Tetragonal Sc5GaTe4 from first principles

The starting structure is a calculated one from the Alexandria database (agm006132034).

Our DFT code relaxed the cell in r2SCAN, with our DFT code's soft PAW datasets, plane waves to 500 eV, Gaussian smearing of 0.1 eV. That geometry also served for the hybrid HSE06 (our DFT code). A copy was also relaxed with PBEsol (our DFT code) and the machine-learned potential MACE-MPA-0.

Computing times, on virtual CPUs of a shared AMD EPYC server
Method | k-points | One run
r2SCAN (our DFT code) | 6×6×6 | 61 s on 1 CPU
r2SCAN (VASP) | 6×6×6 | not given
PBEsol (our DFT code) | 6×6×6 | 46 s on 1 CPU
mBEEF (VASP) | 6×6×6 | not given
r2SCAN+SOC (our DFT code) | 6×6×6 | 1.7 min on 2 CPUs
HSE06 (our DFT code) | 6×6×6 | 83 s on 8 CPUs
MACE-MPA-0 | n/a | under 1 s on 1 CPU
One run is the wall time to compute the 10-atom cell from scratch, at fixed geometry with those k-points, plus any analysis of its bands, orbitals and charges, which differs between methods.

HSE06 tends to make a metal's bands too wide and its moments too large, so a GGA is often nearer to measurement. The density of states is a broadened average over interpolated bands, and can be 20% or more from the value at the Fermi level itself.

Tetragonal, I4/m (No. 87), with a = 9.244 Å, c = 5.806 Å
Sc 2a (0, 0, 0), 8h (0.227, 0.406, 0)
Ga 2b (0, 0, 1/2)
Te 8h (0.304, 0.093, 0)

Property | Method and value
Formation energy (eV/atom) | r2SCAN gives −1.216, PBEsol gives −1.082, MACE-MPA-0 gives −1.060
Volume per atom (Å³) | r2SCAN gives 24.81, PBEsol gives 23.74, MACE-MPA-0 gives 24.73
Bulk modulus (GPa) | PBEsol gives 69, MACE-MPA-0 gives 60
Density of states at E_F (states/eV per atom) | r2SCAN gives 0.49, HSE06 gives 0.39, PBEsol gives 0.49
Shear modulus (GPa) | PBEsol gives 39, MACE-MPA-0 gives 38
Debye temperature from elasticity (K) | PBEsol gives 302, MACE-MPA-0 gives 302
Highest phonon at Γ (cm⁻¹) | PBEsol gives 235, MACE-MPA-0 gives 201

It has no band gap in r2SCAN, and the states at the Fermi level are mainly Sc d. It has none in HSE06 either.

At 0 K, PBEsol finds no imaginary vibration at the zone centre.